Relaxed structures: Rb2SeCl4IBr

Shear strain was applied to Rb2SeCl4IBr between [100] and [001]. The strain is the decrease of the right angle between them, in hundredths of a radian. Only the atoms relaxed in the strained cells.

Rb2SeCl4IBr (I4mm), +0.75% shear strain between [100] and [001], relaxed in r2SCAN:
{"group": "Cm", "cell": {"a": 12.663, "b": 7.489, "c": 7.489, "beta": 125.83}, "sites": [["Br", "2a", 0.2562, 0, 0.257], ["Cl", "4b", 0.0021, 0.2288, 0.7734], ["Cl", "4b", 0.4994, 0.271, 0.2284], ["I", "2a", 0.2316, 0.5, 0.7305], ["Rb", "2a", 0.2543, 0.5, 0.2538], ["Rb", "2a", 0.2545, 0, 0.7546], ["Se", "2a", 0.0005, 0, 0.0006]]}

Rb2SeCl4IBr (I4mm), +0.75% shear strain between [100] and [001], relaxed in PBEsol:
{"group": "Cm", "cell": {"a": 12.454, "b": 7.411, "c": 7.411, "beta": 126.08}, "sites": [["Br", "2a", 0.2585, 0, 0.2586], ["Cl", "4b", 0.0019, 0.2299, 0.7721], ["Cl", "4b", 0.4998, 0.2699, 0.2299], ["I", "2a", 0.2277, 0.5, 0.7273], ["Rb", "2a", 0.2549, 0.5, 0.2548], ["Rb", "2a", 0.255, 0, 0.7546], ["Se", "2a", 0.0005, 0, 0.0006]]}

Rb2SeCl4IBr (I4mm), +1.5% shear strain between [100] and [001], relaxed in r2SCAN (doubtful: two programs disagree under PBEsol):
{"group": "Cm", "cell": {"a": 12.617, "b": 7.489, "c": 7.489, "beta": 125.55}, "sites": [["Br", "2a", 0.2559, 0, 0.2602], ["Cl", "4b", 0.0049, 0.2287, 0.7765], ["Cl", "4b", 0.4967, 0.271, 0.2259], ["I", "2a", 0.2318, 0.5, 0.7269], ["Rb", "2a", 0.2539, 0.5, 0.251], ["Rb", "2a", 0.2548, 0, 0.7561], ["Se", "2a", 0.0005, 0, 0.0008]]}

Rb2SeCl4IBr (I4mm), +1.5% shear strain between [100] and [001], relaxed in PBEsol (doubtful: two programs disagree under PBEsol):
{"group": "Cm", "cell": {"a": 12.41, "b": 7.411, "c": 7.411, "beta": 125.8}, "sites": [["Br", "2a", 0.2585, 0, 0.2586], ["Cl", "4b", 0.003, 0.2299, 0.7733], ["Cl", "4b", 0.4988, 0.2699, 0.229], ["I", "2a", 0.2277, 0.5, 0.7269], ["Rb", "2a", 0.2547, 0.5, 0.2546], ["Rb", "2a", 0.255, 0, 0.7544], ["Se", "2a", 0.0005, 0, 0.0008]]}

Rb2SeCl4IBr (I4mm), +2.25% shear strain between [100] and [001], relaxed in r2SCAN (doubtful: two programs disagree under PBEsol):
{"group": "Cm", "cell": {"a": 12.572, "b": 7.489, "c": 7.489, "beta": 125.26}, "sites": [["Br", "2a", 0.2558, 0, 0.2615], ["Cl", "4b", 0.0066, 0.2287, 0.7784], ["Cl", "4b", 0.4951, 0.2708, 0.2245], ["I", "2a", 0.2319, 0.5, 0.7254], ["Rb", "2a", 0.2532, 0.5, 0.2495], ["Rb", "2a", 0.2552, 0, 0.7567], ["Se", "2a", 0.0005, 0, 0.001]]}

Rb2SeCl4IBr (I4mm), +2.25% shear strain between [100] and [001], relaxed in PBEsol (doubtful: two programs disagree under PBEsol):
{"group": "Cm", "cell": {"a": 12.365, "b": 7.411, "c": 7.411, "beta": 125.53}, "sites": [["Br", "2a", 0.2585, 0, 0.2587], ["Cl", "4b", 0.0041, 0.2298, 0.7745], ["Cl", "4b", 0.4978, 0.2698, 0.2281], ["I", "2a", 0.2277, 0.5, 0.7266], ["Rb", "2a", 0.2545, 0.5, 0.2543], ["Rb", "2a", 0.2552, 0, 0.7542], ["Se", "2a", 0.0005, 0, 0.0009]]}
